Ti2Ni2SiGe (R3m)

Ti2Ni2SiGe was derived from TiNiSi (F-43m; itself made from NiSi2 by substitution) by making a 1 + 1 superlattice of Si and Ge (111) planes (on the ordered crystal's own axes).

How was it computed?
Structure relaxed by PBEsol in the program VASP. Also run on that structure: G0W0@PBE (VASP). Relaxed separately: the machine-learned potential PET-OMat-S and LDA (Quantum ESPRESSO).

Computing times, on virtual CPUs of a shared server
Method | k-points | One run
PBEsol (VASP) | 7×7×7 | not given
LDA (Quantum ESPRESSO) | 7×7×7 | 2.3 min on 6 CPUs
G0W0@PBE (VASP) | 4×4×4 | not given
PET-OMat-S | n/a | under 1 s on 1 CPU
One run is the wall time to compute the 6-atom cell from scratch, at fixed geometry with those k-points, plus any analysis of its bands, orbitals and charges, which differs between methods.

The G0W0@PBE gap is rough, as its k-mesh is coarse. The properties listed below are for a state with no moment on Ni.

Where are the atoms?
The crystal is trigonal, R3m (No. 160, hexagonal axes), with a = 3.926 Å, c = 19.249 Å. Its sites are Ge 3a (0, 0, 0.3751); Si 3a (0, 0, 0.8750); Ti 3a (0, 0, 0.1256), 3a (0, 0, 0.6244); Ni 3a (0, 0, 0.9982), 3a (0, 0, 0.5016).

What is known of its stability?
At 0 K, local-orbital PBE in the program SIESTA finds no imaginary vibration at the zone centre.

What does the calculation predict?
Property | Method and value
Band gap (eV) | PBEsol gives 0.70, G0W0@PBE gives 1.05, LDA gives 0.75
Formation energy (eV/atom) | PBEsol gives −0.781, PET-OMat-S gives −0.711, LDA gives −0.810
Volume per atom (Å³) | PBEsol gives 14.28, PET-OMat-S gives 14.79, LDA gives 13.89
Bulk modulus (GPa) | PET-OMat-S gives 150
Harmonic-mean electron mass (m_e) | PBEsol gives 0.864

In PBEsol the gap is indirect; the valence edge is mainly Ti d; the conduction edge is mainly Ni d and Ti d.